Trigonal Sc2PTe2 from first principles

The starting structure is a calculated one from the Alexandria database (agm002178979).

How was it computed?
Our DFT code relaxed the cell in r2SCAN+D3(BJ), with our DFT code's soft PAW datasets, plane waves to 500 eV, Gaussian smearing of 0.1 eV. That geometry also served for the hybrid HSE06+D3(BJ) (our DFT code). A copy was also relaxed with rVV10 (our DFT code).

Computing times, on virtual CPUs of a shared AMD EPYC server
Method | k-points | One run
r2SCAN+D3(BJ) (our DFT code) | 10×10×10 | 46 s on 1 CPU
r2SCAN+D3(BJ) (VASP) | 10×10×10 | not given
rVV10 (our DFT code) | 10×10×10 | 31 s on 1 CPU
r2SCAN+SOC (our DFT code) | 10×10×10 | 84 s on 2 CPUs
r2SCAN-L (VASP) | 10×10×10 | not given
HSE06+D3(BJ) (our DFT code) | 10×10×10 | 47 s on 12 CPUs
One run is the wall time to compute the 5-atom cell from scratch, at fixed geometry with those k-points, plus any analysis of its bands, orbitals and charges, which differs between methods.

The formation energy's elemental references include orthorhombic P. HSE06+D3(BJ) tends to make a metal's bands too wide and its moments too large, so a GGA is often nearer to measurement. The density of states is a broadened average over interpolated bands, and can be 20% or more from the value at the Fermi level itself. The k-mesh alone can make changes of about 3% in the density of states, so its trend here is hardly resolved.

What does the calculation predict?
Property | Method and value
Formation energy (eV/atom) | r2SCAN+D3(BJ) gives −1.316, rVV10 gives −1.111
Volume per atom (Å³) | r2SCAN+D3(BJ) gives 25.13, rVV10 gives 25.82
Bulk modulus (GPa) | rVV10 gives 39
Density of states at E_F (states/eV per atom) | r2SCAN+D3(BJ) gives 0.46, HSE06+D3(BJ) gives 0.37, rVV10 gives 0.52
Shear modulus (GPa) | rVV10 gives 14
Highest phonon at Γ (cm⁻¹) | rVV10 gives 293

It has no band gap in r2SCAN+D3(BJ), and the states at the Fermi level are mainly Te p and Sc d. It has none in HSE06+D3(BJ) either.

What is known of its stability?
At 0 K, rVV10 finds no imaginary vibration at the zone centre.

Where are the atoms?
The crystal is trigonal (R-3m). Its primitive cell in extended XYZ format, in Å:
5
Lattice="3.7892 0 0 -1.8946 -3.2815 0 0 2.1877 -10.1034" pbc="T T T"
P 0 0 0
Sc 1.895 1.094 -8.595
Sc 0 -2.188 -1.508
Te 1.895 -1.094 -3.405
Te 0 0 -6.699